Monoclinic Rb8SeSTe2 from first principles

This crystal was modelled from Rb4SeTe (R-3m) by replacing 50% of the Se by S in an ordered pattern.

How was it computed?
We optimised the atoms and lattice with plane-wave r2SCAN in VASP, keeping the symmetry. We then ran the hybrid HSE06 (VASP) on the result. For comparison we relaxed it with PBEsol (GPAW).

Computing times, on virtual CPUs of a shared Intel Xeon server
Method | k-points | One run
r2SCAN (VASP) | 5×3×3 | not given
r2SCAN (GPAW) | 5×3×3 | 6.7 min on 8 CPUs
PBEsol (GPAW) | 5×3×3 | 4.2 min on 2 CPUs
rSCAN (GPAW) | 5×3×3 | 8.4 min on 8 CPUs
HLE17 (VASP) | 5×3×3 | not given
DD-RSH-CAM (VASP) | 3×2×2 | not given
HSE06 (VASP) | 3×2×2 | not given
One run is the wall time to compute the 12-atom cell from scratch, at fixed geometry with those k-points, plus any analysis of its bands, orbitals and charges, which differs between methods. One run of DD-RSH-CAM (VASP) leaves out the run for its permittivity.

Spin-orbit coupling is left out of the properties listed below, though the crystal holds Te. The formation energy's elemental references include the S8 molecule.

Where are the atoms?
data_Rb8SeSTe2
_symmetry_space_group_name_H-M 'P2/m'
_symmetry_Int_Tables_number 10
_cell_length_a 10.089
_cell_length_b 5.827
_cell_length_c 10.092
_cell_angle_alpha 90
_cell_angle_beta 109.5
_cell_angle_gamma 90
loop_
_atom_site_label
_atom_site_fract_x
_atom_site_fract_y
_atom_site_fract_z
S1 0.5 0.5 0
Se1 0.5 0 0.5
Rb1 0.3907 0 0.1253
Rb2 0.6092 0.5 0.3645
Rb3 0.8549 0.5 0.1175
Rb4 0.1386 0 0.379
Te1 0 0 0
Te2 0 0.5 0.5

What is known of its stability?
At 0 K, PBEsol finds no imaginary vibration at the zone centre.

What does the calculation predict?
Property | Method and value
Band gap (eV) | r2SCAN gives 2.15, HSE06 gives 2.55, PBEsol gives 1.79
Formation energy (eV/atom) | r2SCAN gives −1.213, PBEsol gives −1.005
Volume per atom (Å³) | r2SCAN gives 46.60, PBEsol gives 44.64
Bulk modulus (GPa) | r2SCAN gives 14, PBEsol gives 15
Harmonic-mean electron mass (m_e) | r2SCAN gives 0.330, PBEsol gives 0.305

In r2SCAN the valence edge is mainly Te p; the conduction edge is mainly Rb s and Te s. The hybrid DD-RSH-CAM in the program VASP disagrees on the band gap, giving 3.57 eV.